Relaxed structures: PdCo2PtGe2

Hydrostatic pressure was applied to PdCo2PtGe2. The atoms and the lattice relaxed at each pressure.

PdCo2PtGe2 (Amm2), spin-polarized, unstable to distortion according to a learned potential, relaxed in r2SCAN:
{"group": "Amm2", "cell": {"a": 5.182, "b": 4.528, "c": 7.116}, "sites": [["Co", "4c", 0.2528, 0, 0.9991], ["Ge", "2a", 0, 0, 0.7006], ["Ge", "2b", 0.5, 0, 0.3005], ["Pd", "2b", 0.5, 0, 0.6422], ["Pt", "2a", 0, 0, 0.3585]]}

PdCo2PtGe2 (Amm2), at 1.5 GPa, spin-polarized, relaxed in PBEsol:
{"group": "Amm2", "cell": {"a": 5.161, "b": 4.424, "c": 6.982}, "sites": [["Co", "4c", 0.2533, 0, 0.999], ["Ge", "2a", 0, 0, 0.699], ["Ge", "2b", 0.5, 0, 0.3022], ["Pd", "2b", 0.5, 0, 0.6455], ["Pt", "2a", 0, 0, 0.3553]]}

PdCo2PtGe2 (Amm2), at 1.5 GPa, spin-polarized, relaxed in r2SCAN:
{"group": "Amm2", "cell": {"a": 5.171, "b": 4.506, "c": 7.099}, "sites": [["Co", "4c", 0.253, 0, 0.9991], ["Ge", "2a", 0, 0, 0.6998], ["Ge", "2b", 0.5, 0, 0.3013], ["Pd", "2b", 0.5, 0, 0.6431], ["Pt", "2a", 0, 0, 0.3576]]}

PdCo2PtGe2 (Amm2), at 3 GPa, spin-polarized, relaxed in PBEsol:
{"group": "Amm2", "cell": {"a": 5.15, "b": 4.409, "c": 6.969}, "sites": [["Co", "4c", 0.2532, 0, 0.999], ["Ge", "2a", 0, 0, 0.6984], ["Ge", "2b", 0.5, 0, 0.3028], ["Pd", "2b", 0.5, 0, 0.646], ["Pt", "2a", 0, 0, 0.3547]]}

PdCo2PtGe2 (Amm2), at 3 GPa, spin-polarized, relaxed in r2SCAN:
{"group": "Amm2", "cell": {"a": 5.159, "b": 4.487, "c": 7.083}, "sites": [["Co", "4c", 0.253, 0, 0.9991], ["Ge", "2a", 0, 0, 0.6991], ["Ge", "2b", 0.5, 0, 0.302], ["Pd", "2b", 0.5, 0, 0.6437], ["Pt", "2a", 0, 0, 0.3569]]}

PdCo2PtGe2 (Amm2), at 4.5 GPa, spin-polarized, relaxed in PBEsol:
{"group": "Amm2", "cell": {"a": 5.14, "b": 4.394, "c": 6.955}, "sites": [["Co", "4c", 0.2532, 0, 0.9991], ["Ge", "2a", 0, 0, 0.6979], ["Ge", "2b", 0.5, 0, 0.3033], ["Pd", "2b", 0.5, 0, 0.6465], ["Pt", "2a", 0, 0, 0.3542]]}

PdCo2PtGe2 (Amm2), at 4.5 GPa, spin-polarized, relaxed in r2SCAN:
{"group": "Amm2", "cell": {"a": 5.148, "b": 4.469, "c": 7.069}, "sites": [["Co", "4c", 0.2531, 0, 0.9991], ["Ge", "2a", 0, 0, 0.6985], ["Ge", "2b", 0.5, 0, 0.3026], ["Pd", "2b", 0.5, 0, 0.6443], ["Pt", "2a", 0, 0, 0.3563]]}
